Tetragonal Hf4TiZn5 from first principles

The starting structure is a calculated one from the Alexandria database (agm003638545).

How was it computed?
r2SCAN: meta-GGA DFT (our DFT code), gave the structure
PBEsol: plane-wave DFT (our DFT code), relaxed for itself
PET-OMAD-S: machine-learned potential, relaxed for itself

Computing times, on virtual CPUs of a shared AMD EPYC server
Method | k-points | One run
r2SCAN (our DFT code) | 8×8×2 | 37 s on 1 CPU
r2SCAN (VASP) | 8×8×2 | not given
PBEsol (our DFT code) | 8×8×2 | 28 s on 1 CPU
r2SCAN+SOC (our DFT code) | 8×8×2 | 53 s on 2 CPUs
HSE06 (VASP) | 5×5×1 | not given
HSE06 (our DFT code) | 5×5×1 | 43 s on 1 CPU
HISS+SOC (our DFT code) | 5×5×1 | 94 s on 4 CPUs
PET-OMAD-S | n/a | under 1 s on 1 CPU
One run is the wall time to compute the 10-atom cell from scratch, at fixed geometry with those k-points, plus any analysis of its bands, orbitals and charges, which differs between methods.

Where are the atoms?
{"space_group": "P4/mmm (No. 123)", "abc_angstrom": [3.243, 3.243, 16.302], "angles": [90, 90, 90], "sites": [["Ti", "1a", 0, 0, 0], ["Zn", "1d", 0.5, 0.5, 0.5], ["Zn", "2h", 0.5, 0.5, 0.0897], ["Zn", "2h", 0.5, 0.5, 0.2957], ["Hf", "2g", 0, 0, 0.1938], ["Hf", "2g", 0, 0, 0.3979]]}

What does the calculation predict?
Formation energy (eV/atom): r2SCAN gives −0.230, PBEsol gives −0.215, PET-OMAD-S gives −0.229
Volume per atom (Å³): r2SCAN gives 17.14, PBEsol gives 16.80, PET-OMAD-S gives 16.88
Bulk modulus (GPa): PBEsol gives 127, PET-OMAD-S gives 119
Shear modulus (GPa): PBEsol gives 53, PET-OMAD-S gives 40
Debye temperature from elasticity (K): PBEsol gives 290, PET-OMAD-S gives 252
Highest TO phonon at Γ (cm⁻¹): PBEsol gives 238, PET-OMAD-S gives 232

It has no band gap in r2SCAN.

What is known of its stability?
At 0 K, PBEsol finds no imaginary vibration at the zone centre.